Relaxed structures: ZrTiS4

One point defect at a time was put into ZrTiS4: Ti vacancy; Zr-on-Ti antisite; Zr vacancy. The perfect cell has 24 atoms. Its lattice was held, and the atoms relaxed.

A neutral Ti vacancy in ZrTiS4 (P-3m1), 24-atom cell, spin-polarized, relaxed in PBE+D3(BJ):
{"group": "P-3m1", "cell": {"a": 7.021, "c": 11.237}, "sites": [["S", "2d", "1/3", "2/3", 0.1243], ["S", "2d", "1/3", "2/3", 0.6365], ["S", "6i", 0.1668, 0.3336, 0.3647], ["S", "6i", 0.17, 0.3399, 0.8867], ["Ti", "3e", 0, 0.5, 0], ["Zr", "1b", 0, 0, 0.5], ["Zr", "3f", 0, 0.5, 0.5]]}

A neutral Zr-on-Ti antisite in ZrTiS4 (P-3m1), 24-atom cell, relaxed in PBE+D3(BJ):
{"group": "P-3m1", "cell": {"a": 7.021, "c": 11.237}, "sites": [["S", "2d", "1/3", "2/3", 0.1221], ["S", "2d", "1/3", "2/3", 0.6347], ["S", "6i", 0.1667, 0.3334, 0.3649], ["S", "6i", 0.1734, 0.3468, 0.8747], ["Ti", "3e", 0, 0.5, 0], ["Zr", "1a", 0, 0, 0], ["Zr", "1b", 0, 0, 0.5], ["Zr", "3f", 0, 0.5, 0.5]]}

A neutral Zr vacancy in ZrTiS4 (P-3m1), 24-atom cell, spin-polarized, relaxed in PBE+D3(BJ):
{"group": "P-3m1", "cell": {"a": 7.021, "c": 11.237}, "sites": [["S", "2d", "1/3", "2/3", 0.123], ["S", "2d", "1/3", "2/3", 0.6371], ["S", "6i", 0.1647, 0.3295, 0.3682], ["S", "6i", 0.1668, 0.3336, 0.8789], ["Ti", "1a", 0, 0, 0], ["Ti", "3e", 0, 0.5, 0], ["Zr", "3f", 0, 0.5, 0.5]]}
